Relaxed structures: ZnS

One point defect at a time was put into strained ZnS: S vacancy (site 1 of 2); S vacancy (site 2 of 2); F interstitial. The perfect cell has 32 atoms. Its lattice was held, and the atoms relaxed.

ZnS (P63mc), under +2.4% of biaxial strain in the (0001) plane, relaxed in PBE (GPAW):
{"group": "P6_3mc", "cell": {"a": 3.941, "c": 12.418}, "sites": [["S", "2a", 0, 0, 0.3113], ["S", "2b", "1/3", "2/3", 0.5608], ["Zn", "2a", 0, 0, 0.0015], ["Zn", "2b", "1/3", "2/3", 0.7514]]}

A neutral S vacancy (site 1 of 2) in ZnS (P63mc), under +2.4% of biaxial strain in the (0001) plane, 32-atom cell, relaxed in PBE (GPAW):
31
Lattice="3.9407 -6.8254 0 3.9407 6.8254 0 0 0 12.418" pbc="T T T"
Zn 4.306 0.142 0.064
Zn 5.969 3.023 0.064
S 0.063 -0.038 2.15
S 1.996 -3.424 2.337
S 3.962 -0.018 2.337
S 1.988 3.401 2.341
Zn 3.975 -2.297 3.096
Zn 1.935 1.105 3.056
Zn 6.001 1.084 3.086
Zn 3.95 4.595 3.056
S 1.935 1.145 5.423
S 3.915 4.575 5.423
S 3.908 -2.258 5.457
S 5.867 1.162 5.458
Zn 5.889 -3.401 6.173
Zn 3.877 0.009 6.249
Zn 7.847 0.018 6.194
Zn 5.871 3.461 6.249
S 5.864 -3.387 8.53
S 7.764 0.066 8.534
S 1.889 -3.274 8.629
S 3.779 -0.001 8.629
Zn 3.845 -4.481 9.237
Zn 5.802 -1.091 9.237
Zn 3.921 2.285 9.225
Zn 1.723 -0.996 9.803
S 3.995 -4.594 11.607
S 5.975 -1.165 11.607
S 3.926 2.282 11.641
Zn 0.481 -0.279 11.987
Zn 5.861 -3.385 12.414

A neutral S vacancy (site 2 of 2) in ZnS (P63mc), under +2.4% of biaxial strain in the (0001) plane, 32-atom cell, relaxed in PBE (GPAW):
31
Lattice="3.9407 -6.8254 0 3.9407 6.8254 0 0 0 12.418" pbc="T T T"
Zn 3.928 0.009 0.022
S 3.928 -6.781 2.325
S 1.952 -3.38 2.348
S 5.903 -3.38 2.348
S 3.928 0.034 2.371
Zn 3.928 -2.252 3.102
Zn 1.942 1.176 3.13
Zn 5.913 1.176 3.13
Zn 3.928 4.627 3.157
S 3.928 -2.226 5.463
S 1.956 1.223 5.489
S 5.899 1.223 5.489
S 3.928 4.786 5.541
Zn 3.928 0.062 6.11
Zn 2.03 3.513 6.153
Zn 5.825 3.513 6.153
Zn 3.928 -6.505 6.716
S 3.928 0.023 8.525
S 1.952 3.364 8.521
S 5.903 3.364 8.521
Zn 3.928 -5.065 8.896
Zn 3.928 2.329 9.328
Zn 2.271 -1.364 9.398
Zn 5.584 -1.364 9.398
S 3.928 -4.61 11.482
S 1.964 -1.162 11.675
S 5.892 -1.162 11.675
S 3.928 2.266 11.676
Zn 3.928 -6.781 12.386
Zn 5.85 -3.483 12.395
Zn 5.946 3.342 12.395

A neutral F interstitial in ZnS (P63mc), under +2.4% of biaxial strain in the (0001) plane, 32-atom cell, relaxed in PBE (GPAW):
{"group": "P3m1", "cell": {"a": 7.881, "c": 12.418}, "sites": [["F", "1a", 0, 0, 0.5585], ["S", "1a", 0, 0, 0.9313], ["S", "1b", "1/3", "2/3", 0.4402], ["S", "1c", "2/3", "1/3", 0.1815], ["S", "1c", "2/3", "1/3", 0.6852], ["S", "3d", 0.1672, 0.3344, 0.1846], ["S", "3d", 0.1726, 0.3453, 0.6908], ["S", "3d", 0.344, 0.172, 0.4298], ["S", "3d", 0.5002, 0.0003, 0.9379], ["Zn", "1a", 0, 0, 0.7299], ["Zn", "1b", "1/3", "2/3", 0.2512], ["Zn", "1c", "2/3", "1/3", 0.4925], ["Zn", "1c", "2/3", "1/3", 0.9932], ["Zn", "3d", 0.0003, 0.5001, 0.7476], ["Zn", "3d", 0.1583, 0.3167, 0.4985], ["Zn", "3d", 0.1648, 0.3296, 0.9941], ["Zn", "3d", 0.3349, 0.1675, 0.2419]]}
